Relaxed structures: SnPtSe4

Biaxial strain was applied to SnPtSe4 in the (0001) plane. Positive strain is tensile. The atoms and the rest of the lattice relaxed, so that the only stress is the imposed one.

SnPtSe4 (P-3m1), -0.75% biaxial strain in the (0001) plane, relaxed in rVV10:
{"group": "P-3m1", "cell": {"a": 3.853, "c": 11.273}, "sites": [["Pt", "1b", 0, 0, 0.5], ["Se", "2d", "1/3", "2/3", 0.1457], ["Se", "2d", "1/3", "2/3", 0.6155], ["Sn", "1a", 0, 0, 0]]}

SnPtSe4 (P-3m1), +0.75% biaxial strain in the (0001) plane, relaxed in rVV10:
{"group": "P-3m1", "cell": {"a": 3.911, "c": 11.001}, "sites": [["Pt", "1b", 0, 0, 0.5], ["Se", "2d", "1/3", "2/3", 0.1477], ["Se", "2d", "1/3", "2/3", 0.6156], ["Sn", "1a", 0, 0, 0]]}

SnPtSe4 (P-3m1), +1.5% biaxial strain in the (0001) plane, relaxed in rVV10:
{"group": "P-3m1", "cell": {"a": 3.94, "c": 10.868}, "sites": [["Pt", "1b", 0, 0, 0.5], ["Se", "2d", "1/3", "2/3", 0.1487], ["Se", "2d", "1/3", "2/3", 0.6157], ["Sn", "1a", 0, 0, 0]]}

SnPtSe4 (P-3m1), +1.5% biaxial strain in the (0001) plane, other dimensions held, relaxed in rVV10:
{"group": "P-3m1", "cell": {"a": 3.94, "c": 11.133}, "sites": [["Pt", "1b", 0, 0, 0.5], ["Se", "2d", "1/3", "2/3", 0.1457], ["Se", "2d", "1/3", "2/3", 0.6135], ["Sn", "1a", 0, 0, 0]]}
